Tetragonal Tm7Co4InGe12 from first principles

The starting structure is that of Ho7Co4InGe12 (P4/m), with Ho replaced by Tm.

VASP relaxed the atoms and the lattice in PBE, with PBE PAW potentials (Co, Ge_d, In_d, Tm_3), a 520 eV cutoff, Gaussian smearing of 0.1 eV and 3×3×6 k-points along the computed cell's own vectors. The spins are collinear and spin–orbit coupling is left out, so no moment has an orbital part. An atom's moment is the part within a sphere round it, so the atoms' moments needn't add up to the cell's.

Computing times, on virtual CPUs of a shared Intel Xeon server
Method | k-points | Work | Runs | Total CPU time
PBE (VASP) | 3×3×6 | 1 cell of 24 atoms, relaxed | 5 | 8 h
A total includes any relaxation, mostly from another method's geometry, and further runs for band edges, spin states, other properties or references, whose cells and meshes can differ.

The 4f electrons of Tm are frozen in the core, as in Tm³⁺, so no computed moment includes theirs. By Hund's rules the free ion has 7 μB, from spin and orbit together, and a crystal's field can lower that. The PBE formation energy is against the pure elements, each relaxed by the same method, and has no fitted corrections. In a test on known compounds, such values lay typically 0.05 eV per atom from measured enthalpies, and over 0.18 in one case of ten. It doesn't show whether the crystal is stable against other compounds.

Property | Method and value
Net spin moment of the 24-atom cell, without the 4f electrons of Tm | PBE gives 0.00 μB
Formation energy | PBE gives −0.658 eV/atom
Volume | PBE gives 18.44 Å³ per atom

In PBE the state given has no atom with a moment of 0.1 μB or more, and no gap or one of under 0.1 eV. Its spins started with sizes of 2.5 μB on Co. The crystal was first relaxed from a start with parallel spins, and two other patterns of signs were then tried at that geometry. Both ended with much the same moments as the first. An order that wasn't tried may lie lower. The relaxation kept the symmetry of the atoms and their starting spins. Any distortions of under 0.02 Å were then averaged out.

The crystal is tetragonal (P4/m). Its 24-atom cell in extended XYZ format, in Å:
24
Lattice="10.3027 0 0 0 10.3027 0 0 0 4.1684" pbc="T T T"
Co 1.213 2.864 0
Co 7.439 1.213 0
Co 9.089 7.439 0
Co 2.864 9.089 0
Ge 5.003 8.095 0
Ge 8.095 5.3 0
Ge 5.3 2.208 0
Ge 0.676 2.008 2.084
Ge 9.138 2.952 0
Ge 7.35 9.138 0
Ge 9.626 8.295 2.084
Ge 8.295 0.676 2.084
Ge 1.164 7.35 0
Ge 2.008 9.626 2.084
Ge 2.952 1.164 0
Ge 2.208 5.003 0
In 5.151 5.151 0
Tm 6.943 6.987 2.084
Tm 3.315 6.943 2.084
Tm 0 0 0
Tm 3.36 3.315 2.084
Tm 0 5.151 2.084
Tm 6.987 3.36 2.084
Tm 5.151 0 2.084

Spin moments in μB, without the 4f electrons of Tm, in the same order of atoms:
PBE: 0.00 0.00 0.00 0.00 0.00 0.00 0.00 0.00 0.00 0.00 0.00 0.00 0.00 0.00 0.00 0.00 0.00 0.00 0.00 0.00 0.00 0.00 0.00 0.00